Orthorhombic YScAl2O6 from first principles

This crystal was modelled from ScAlO3 (Pnma) by replacing 50% of the Sc by Y in an ordered pattern.

The geometry is from HSE06 (our DFT code, 420 eV cutoff) under symmetry constraints. Values from r2SCAN (our DFT code) and the machine-learned potential SevenNet-0 follow a separate relaxation.

Computing times, on virtual CPUs of a shared AMD EPYC server
Method | k-points | One run
HSE06 (our DFT code) | 3×2×3 | 94 s on 1 CPU
r2SCAN (our DFT code) | 4×3×4 | 49 s on 1 CPU
rMS-RPBEl (VASP) | 4×3×4 | not given
r2SCAN+D3(BJ)-ATM (our DFT code) | 4×3×4 | 52 s on 2 CPUs
DD-RSH-CAM (VASP) | 2×2×3 | not given
HSE06+BSE (VASP) | 4×3×4 | not given
SevenNet-0 | n/a | under 1 s on 1 CPU
One run is the wall time to compute the 20-atom cell from scratch, at fixed geometry with those k-points, plus any analysis of its bands, orbitals and charges, which differs between methods. One run of DD-RSH-CAM (VASP) leaves out the run for its permittivity. Semilocal runs correct the energies, forces and stresses of HSE06 (our DFT code) for a coarse k-mesh, and a single run's time leaves them out. The time of a method with +BSE in its name includes its semilocal bands and screening, but not the run whose gap it borrows.

The HSE06 k-mesh is coarse, which can put its gap about 0.05 eV off.

The crystal is orthorhombic (Pmn21). Its primitive cell in POSCAR format:
YScAl2O6
1.0
5.2881 0 0
0 7.2822 0
0 0 5.0481
O Al Sc Y
12 4 2 2
Direct
0.4594 0.25 0.5904
0.528 0.75 0.3801
0.0406 0.75 0.0904
0.972 0.25 0.8801
0.2102 0.5536 0.7083
0.8075 0.4436 0.3097
0.2898 0.4464 0.2083
0.6925 0.5564 0.8097
0.6925 0.9436 0.8097
0.2898 0.0536 0.2083
0.8075 0.0564 0.3097
0.2102 0.9464 0.7083
0.0019 0.0005 0.0003
0.4981 0.9995 0.5003
0.4981 0.5005 0.5003
0.0019 0.4995 0.0003
0.0698 0.25 0.4777
0.4302 0.75 0.9777
0.9421 0.75 0.5152
0.5579 0.25 0.0152

At 0 K, PBEsol in our DFT code finds no imaginary vibration at the zone centre. Its HSE06 energy of mixing from ScAlO3 and YAlO3 in the Pnma structure is +14 meV/atom.

Method | Band gap (eV) | Formation energy (eV/atom) | Volume per atom (Å³) | Bulk modulus (GPa)
HSE06 | 6.75 | −3.442 | 9.72 | 219
r2SCAN | 5.32 | −3.597 | 9.76 | 219
SevenNet-0 | n/a | −3.311 | 10.05 | 198

In HSE06 the gap is indirect. The hybrid DD-RSH-CAM in the program VASP disagrees on the band gap, giving 8.70 eV. Excitons were added by the Bethe-Salpeter equation (HSE06+BSE, in VASP), on PBEsol bands moved rigidly to the gap of HSE06. In tests, such excitons' binding energies lay up to 35% above those of published calculations. The ions are held still. In a polar crystal their screening weakens the real binding, at times severalfold if it is well under 1 eV. The equation's k-mesh and limited bands can put its refractive index 5% off, or 10% near the absorption edge. HSE06's gap is often 1 to 3 eV too narrow in a wide-gap crystal, and about 1 eV in a thin film, which puts the excitons too low by as much, and an index up to 15% too high. In HSE06+BSE, the lowest direct exciton's binding energy is 0.94 eV, the lowest bright exciton's energy is 5.96 eV and the mean refractive index at 589 nm is 2.05. The binding energy counts from the smallest direct gap, and that exciton is bright.